NbAs6O12 (R-3)

NbAs6O12 was modelled from NbBi6O12 (R-3) by replacing Bi by As.

Method
The geometry is from r2SCAN (VASP, 520 eV cutoff) under symmetry constraints. Values from PBEsol (VASP) and the machine-learned potential SevenNet-l3i5 follow a separate relaxation.

Computing times, on virtual CPUs of a shared Intel Xeon server
Method | k-points | One run
r2SCAN (VASP) | 5×5×5 | 4.5 min on 4 CPUs
PBEsol (VASP) | 5×5×5 | 3.1 min on 2 CPUs
HSE06 (VASP) | 6×6×6 | 70 min on 16 CPUs
SevenNet-l3i5 | n/a | under 1 s on 1 CPU
One run is the wall time to compute the 19-atom cell from scratch, at fixed geometry with those k-points, plus any analysis of its bands, orbitals and charges, which differs between methods. HSE06 (VASP) takes its exact exchange from every second k-point along each axis.

The density of states is a broadened average over interpolated bands, and can be 20% or more from the value at the Fermi level itself.

Structure
The crystal is trigonal (R-3). Its primitive cell in POSCAR format:
NbAs6O12
1.0
5.1288 2.9611 3.1209
-5.1288 2.9611 3.1209
0 -5.9223 3.1209
O Nb As
12 1 6
Direct
0.0866 0.2959 0.9906
0.9134 0.7041 0.0094
0.2959 0.9906 0.0866
0.7041 0.0094 0.9134
0.9906 0.0866 0.2959
0.0094 0.9134 0.7041
0.6057 0.8124 0.5077
0.3943 0.1876 0.4923
0.8124 0.5077 0.6057
0.1876 0.4923 0.3943
0.5077 0.6057 0.8124
0.4923 0.3943 0.1876
0 0 0
0.2683 0.5122 0.1532
0.7317 0.4878 0.8468
0.5122 0.1532 0.2683
0.4878 0.8468 0.7317
0.1532 0.2683 0.5122
0.8468 0.7317 0.4878

Properties
Method | Formation energy (eV/atom) | Volume per atom (Å³) | Bulk modulus (GPa) | Density of states within 0.4 eV of E_F (states/eV per atom)
r2SCAN | −1.542 | 14.97 | n/a | 0.24
PBEsol | −1.478 | 14.23 | n/a | 0.24
SevenNet-l3i5 | −1.438 | 17.18 | 4 | n/a

It has no band gap in r2SCAN. It has none in HSE06 either.

Stability
At 0 K, SevenNet-l3i5 finds no imaginary vibration at the zone centre.